Relaxed structures: HfZrO4

A uniaxial stress strained HfZrO4 along [110]. Positive strain is tensile. The atoms and the rest of the lattice relaxed, so that the only stress is the imposed one.

HfZrO4 (P-4m2), +1% uniaxial strain along [110], relaxed in PBEsol (VASP):
{"group": "C222", "cell": {"a": 5.035, "b": 5.098, "c": 5.147}, "sites": [["Hf", "2c", 0, 0.5, 0.5], ["O", "4k", 0.25, 0.25, 0.2038], ["O", "4k", 0.25, 0.25, 0.6996], ["Zr", "2a", 0, 0, 0]]}

HfZrO4 (P-4m2), +2% uniaxial strain along [110], relaxed in PBEsol (VASP):
{"group": "C222", "cell": {"a": 5.023, "b": 5.149, "c": 5.141}, "sites": [["Hf", "2c", 0, 0.5, 0.5], ["O", "4k", 0.25, 0.25, 0.2029], ["O", "4k", 0.25, 0.25, 0.6987], ["Zr", "2a", 0, 0, 0]]}

HfZrO4 (P-4m2), +3% uniaxial strain along [110], relaxed in PBEsol (VASP):
{"group": "C222", "cell": {"a": 5.011, "b": 5.199, "c": 5.137}, "sites": [["Hf", "2c", 0, 0.5, 0.5], ["O", "4k", 0.25, 0.25, 0.2018], ["O", "4k", 0.25, 0.25, 0.6975], ["Zr", "2a", 0, 0, 0]]}

HfZrO4 (P-4m2), +3% uniaxial strain along [110], other dimensions held, relaxed in PBEsol (VASP):
{"group": "C222", "cell": {"a": 5.048, "b": 5.199, "c": 5.154}, "sites": [["Hf", "2c", 0, 0.5, 0.5], ["O", "4k", 0.25, 0.25, 0.1999], ["O", "4k", 0.25, 0.25, 0.6957], ["Zr", "2a", 0, 0, 0]]}
